Relaxed structures: PbGe2F6

Films of PbGe2F6 with (010) faces were cut to different thicknesses. Each has the bulk's composition, and bare surfaces. Indices refer to the conventional cell of the ordered crystal (C2/m). The in-plane lattice was held at the bulk's, and all atoms relaxed.

PbGe2F6 (C2/m), relaxed in PBEsol (our DFT code):
{"group": "C2/m", "cell": {"a": 10.012, "b": 6.814, "c": 4.535, "beta": 99.63}, "sites": [["F", "4i", 0.1431, 0, 0.588], ["F", "8j", 0.1381, 0.302, 0.1503], ["Ge", "4i", 0.1666, 0.5, 0.4362], ["Pb", "2a", 0, 0, 0]]}

PbGe2F6 (C2/m), relaxed in r2SCAN+rVV10 (our DFT code):
{"group": "C2/m", "cell": {"a": 9.875, "b": 6.784, "c": 4.472, "beta": 99.62}, "sites": [["F", "4i", 0.1435, 0, 0.58], ["F", "8j", 0.1394, 0.3051, 0.1524], ["Ge", "4i", 0.1646, 0.5, 0.4425], ["Pb", "2a", 0, 0, 0]]}

PbGe2F6 (C2/m), relaxed in LDA (CP2K):
{"group": "C2/m", "cell": {"a": 9.798, "b": 6.717, "c": 4.306, "beta": 99.51}, "sites": [["F", "4i", 0.1428, 0, 0.5742], ["F", "8j", 0.14, 0.3037, 0.1424], ["Ge", "4i", 0.1621, 0.5, 0.4431], ["Pb", "2a", 0, 0, 0]]}

The (010) surface of PbGe2F6 (C2/m), 6.9 Å film, relaxed in r2SCAN (our DFT code):
18
Lattice="4.5653 0.0481 0 -1.7754 9.8111 0 0 0 19.1948" pbc="T T F"
F -0.357 3.414 6.754
F 3.147 6.445 6.754
Ge 1.01 2.246 7.184
Ge 1.78 7.613 7.184
F 1.556 3.55 8.434
F 1.234 6.309 8.434
F -0.08 1.493 8.473
F 2.869 8.366 8.473
Pb -0.888 4.906 8.688
Pb 0 0 10.507
F 3.757 3.461 10.722
F -0.967 6.398 10.722
F 2.122 1.404 10.761
F 0.668 8.456 10.761
Ge 2.668 2.708 12.01
Ge 0.122 7.151 12.01
F 4.034 1.539 12.441
F -1.244 8.32 12.441

The (010) surface of PbGe2F6 (C2/m), 6.9 Å film, relaxed in PBEsol (our DFT code):
18
Lattice="4.5261 0.0386 0 -1.7811 9.8614 0 0 0 19.1948" pbc="T T F"
F -0.424 3.407 6.749
F 3.169 6.493 6.749
Ge 0.985 2.265 7.182
Ge 1.76 7.635 7.182
F 1.506 3.588 8.444
F 1.239 6.312 8.444
F -0.083 1.456 8.474
F 2.828 8.444 8.474
Pb -0.891 4.931 8.685
Pb 0 0 10.51
F 3.719 3.514 10.721
F -0.974 6.386 10.721
F 2.129 1.381 10.751
F 0.616 8.519 10.751
Ge 2.651 2.704 12.013
Ge 0.094 7.196 12.013
F 4.059 1.563 12.446
F -1.314 8.337 12.446

The (010) surface of PbGe2F6 (C2/m), 6.9 Å film, relaxed in LDA (CP2K):
18
Lattice="4.3065 0.0355 0 -1.7002 9.6487 0 0 0 19.1948" pbc="T T F"
F -0.381 3.241 6.766
F 2.987 6.443 6.766
Ge 0.951 2.096 7.312
Ge 1.656 7.588 7.312
F -0.238 1.396 8.542
F 1.412 3.464 8.543
F 1.195 6.22 8.543
F 2.844 8.289 8.542
Pb -0.85 4.824 8.663
Pb 0 0 10.532
F 2.045 1.396 10.651
F 3.694 3.464 10.653
F -1.088 6.22 10.653
F 0.561 8.288 10.651
Ge 2.506 2.763 11.883
Ge 0.1 6.921 11.883
F 3.837 1.618 12.429
F -1.231 8.066 12.429

The (010) surface of PbGe2F6 (C2/m), 10.4 Å film, relaxed in r2SCAN (our DFT code):
27
Lattice="4.5653 0.0481 0 -1.7754 9.8111 0 0 0 22.6588" pbc="T T F"
F 3.837 2.478 7.21
F -1.047 7.381 7.21
Ge 0.97 1.781 7.521
Ge 1.82 8.079 7.521
F 1.373 3.576 8.003
F 1.417 6.283 8.003
Pb -0.888 4.906 8.105
F 0.585 1.379 9.286
F 2.204 8.48 9.286
F 3.341 3.608 10.03
F -0.551 6.252 10.03
Pb 0 0 11.329
F 2.506 1.455 11.329
Ge 2.049 3.273 11.329
Ge 0.741 6.586 11.329
F 0.284 8.404 11.329
F 3.341 3.608 12.629
F -0.551 6.252 12.629
F 0.585 1.379 13.373
F 2.204 8.48 13.373
Pb -0.888 4.906 14.553
F 1.373 3.576 14.656
F 1.417 6.283 14.656
Ge 0.97 1.781 15.138
Ge 1.82 8.079 15.138
F 3.837 2.478 15.449
F -1.047 7.381 15.449

The (010) surface of PbGe2F6 (C2/m), 10.4 Å film, relaxed in PBEsol (our DFT code):
27
Lattice="4.5261 0.0386 0 -1.7811 9.8614 0 0 0 22.6588" pbc="T T F"
F 3.776 2.486 7.153
F -1.031 7.414 7.153
Ge 0.958 1.799 7.515
Ge 1.787 8.101 7.515
F 1.347 3.617 7.984
F 1.398 6.283 7.984
Pb -0.891 4.931 8.093
F 0.564 1.389 9.293
F 2.181 8.511 9.293
F 3.319 3.625 10.017
F -0.575 6.275 10.017
Pb 0 0 11.329
F 2.478 1.444 11.329
Ge 2.021 3.282 11.329
Ge 0.724 6.618 11.329
F 0.267 8.456 11.329
F 3.319 3.625 12.642
F -0.575 6.275 12.642
F 0.564 1.389 13.366
F 2.181 8.511 13.366
Pb -0.891 4.931 14.565
F 1.347 3.617 14.675
F 1.398 6.283 14.675
Ge 0.958 1.799 15.143
Ge 1.787 8.101 15.143
F 3.776 2.486 15.506
F -1.031 7.414 15.506

The (010) surface of PbGe2F6 (C2/m), 10.4 Å film, relaxed in LDA (CP2K):
27
Lattice="4.3065 0.0355 0 -1.7002 9.6487 0 0 0 22.6588" pbc="T T F"
F 3.56 2.369 7.222
F -0.954 7.315 7.222
Ge 0.947 1.695 7.578
Ge 1.659 7.989 7.578
F 1.296 3.519 8.062
Pb -0.85 4.824 8.128
F 1.31 6.165 8.062
F 0.55 1.347 9.335
F 2.056 8.338 9.335
F 3.23 3.525 10.035
F -0.623 6.16 10.035
Pb 0 0 11.329
F 2.306 1.416 11.329
Ge 1.915 3.256 11.329
Ge 0.691 6.429 11.329
F 0.3 8.268 11.329
F 3.23 3.525 12.624
F -0.623 6.16 12.624
F 0.55 1.347 13.324
F 2.056 8.338 13.324
Pb -0.85 4.824 14.531
F 1.296 3.519 14.596
F 1.31 6.165 14.596
Ge 0.947 1.695 15.081
Ge 1.659 7.989 15.081
F 3.56 2.369 15.437
F -0.954 7.315 15.437

The (010) surface of PbGe2F6 (C2/m), 13.9 Å film, relaxed in r2SCAN (our DFT code):
36
Lattice="4.5653 0.0481 0 -1.7754 9.8111 0 0 0 26.1228" pbc="T T F"
F 3.871 2.522 7.228
F -1.081 7.337 7.228
Ge 1.011 1.817 7.495
Ge 1.779 8.042 7.495
F 1.412 3.586 8.065
F 1.378 6.273 8.065
Pb -0.888 4.906 8.208
F 0.644 1.34 9.24
F 2.146 8.519 9.24
F 3.418 3.589 10.148
F -0.628 6.271 10.148
Pb 0 0 11.282
F 2.485 1.449 11.394
Ge 2.043 3.286 11.371
Ge 0.747 6.573 11.371
F 0.305 8.41 11.394
F 3.198 3.584 12.779
F -0.408 6.275 12.779
F 0.48 1.37 13.344
F 2.31 8.49 13.344
F 1.192 3.505 14.729
F 1.598 6.354 14.729
Ge 1.635 1.668 14.752
Pb -0.888 4.906 14.841
Ge 1.155 8.191 14.752
F 0.26 1.365 15.975
F 2.53 8.494 15.975
F 3.034 3.613 16.883
F -0.244 6.246 16.883
Pb 0 0 17.915
F 2.266 1.368 18.058
F 0.524 8.491 18.058
Ge 2.667 3.137 18.628
Ge 0.123 6.723 18.628
F -0.194 2.432 18.894
F 2.983 7.428 18.894

The (010) surface of PbGe2F6 (C2/m), 13.9 Å film, relaxed in PBEsol (our DFT code):
36
Lattice="4.5261 0.0386 0 -1.7811 9.8614 0 0 0 26.1228" pbc="T T F"
F 3.821 2.557 7.145
F -1.076 7.343 7.145
Ge 1.003 1.848 7.477
Ge 1.742 8.052 7.477
F 1.39 3.627 8.073
F 1.354 6.273 8.073
Pb -0.891 4.931 8.209
F 0.598 1.346 9.221
F 2.147 8.554 9.221
F 3.424 3.611 10.156
F -0.679 6.289 10.156
Pb 0 0 11.258
F 2.459 1.441 11.366
Ge 2.025 3.299 11.373
Ge 0.72 6.601 11.373
F 0.286 8.459 11.366
F 3.164 3.588 12.818
F -0.419 6.312 12.818
F 0.472 1.381 13.305
F 2.273 8.519 13.305
Ge 1.611 1.671 14.75
Ge 1.134 8.229 14.75
F 1.176 3.528 14.756
F 1.569 6.372 14.756
Pb -0.891 4.931 14.865
F 0.211 1.358 15.967
F 2.534 8.542 15.967
F 3.038 3.623 16.902
F -0.293 6.277 16.902
Pb 0 0 17.914
F 2.245 1.343 18.05
F 0.5 8.557 18.05
Ge 2.632 3.121 18.646
Ge 0.113 6.779 18.646
F -0.185 2.412 18.978
F 2.93 7.488 18.978

The (010) surface of PbGe2F6 (C2/m), 13.9 Å film, relaxed in r2SCAN+rVV10 (our DFT code):
36
Lattice="4.4726 0.0435 0 -1.7484 9.7231 0 0 0 26.1228" pbc="T T F"
F 3.744 2.437 7.268
F -1.02 7.33 7.268
Ge 0.988 1.754 7.502
Ge 1.736 8.012 7.502
F 1.37 3.542 8.043
F 1.355 6.224 8.043
Pb -0.874 4.862 8.192
F 0.67 1.315 9.262
F 2.055 8.452 9.262
F 3.334 3.538 10.127
F -0.61 6.229 10.127
Pb 0 0 11.303
F 2.396 1.429 11.424
Ge 1.972 3.272 11.371
Ge 0.752 6.495 11.371
F 0.328 8.338 11.424
F 3.161 3.555 12.749
F -0.437 6.212 12.749
F 0.437 1.35 13.374
F 2.287 8.416 13.374
F 1.202 3.476 14.699
F 1.522 6.29 14.699
Ge 1.626 1.633 14.752
Pb -0.874 4.862 14.82
Ge 1.098 8.133 14.752
F 0.264 1.367 15.996
F 2.46 8.399 15.996
F 2.929 3.59 16.861
F -0.205 6.177 16.861
Pb 0 0 17.931
F 2.229 1.363 18.08
F 0.495 8.404 18.08
Ge 2.61 3.151 18.621
Ge 0.114 6.616 18.621
F -0.146 2.468 18.855
F 2.87 7.298 18.855

The (010) surface of PbGe2F6 (C2/m), 13.9 Å film, relaxed in LDA (CP2K):
36
Lattice="4.3065 0.0355 0 -1.7002 9.6487 0 0 0 26.1228" pbc="T T F"
F 3.555 2.361 7.343
F -0.949 7.323 7.343
Ge 0.976 1.711 7.587
Ge 1.63 7.973 7.587
F 1.305 3.53 8.104
F 1.301 6.154 8.104
Pb -0.85 4.824 8.227
F 0.686 1.303 9.347
F 1.92 8.381 9.347
F 3.268 3.494 10.13
F -0.662 6.19 10.13
Pb 0 0 11.342
Ge 1.902 3.27 11.385
Ge 0.704 6.414 11.385
F 2.281 1.409 11.484
F 0.326 8.276 11.484
F 3.115 3.526 12.74
F -0.508 6.158 12.74
F 0.342 1.333 13.383
F 2.264 8.351 13.383
F 1.176 3.451 14.639
F 1.43 6.233 14.639
Ge 1.554 1.59 14.738
Ge 1.052 8.094 14.738
Pb -0.85 4.824 14.781
F 0.189 1.365 15.993
F 2.418 8.319 15.993
F 2.77 3.556 16.776
F -0.164 6.128 16.776
Pb 0 0 17.896
F 2.151 1.329 18.019
F 0.455 8.355 18.019
Ge 2.48 3.148 18.536
Ge 0.126 6.536 18.536
F -0.098 2.499 18.78
F 2.705 7.185 18.78
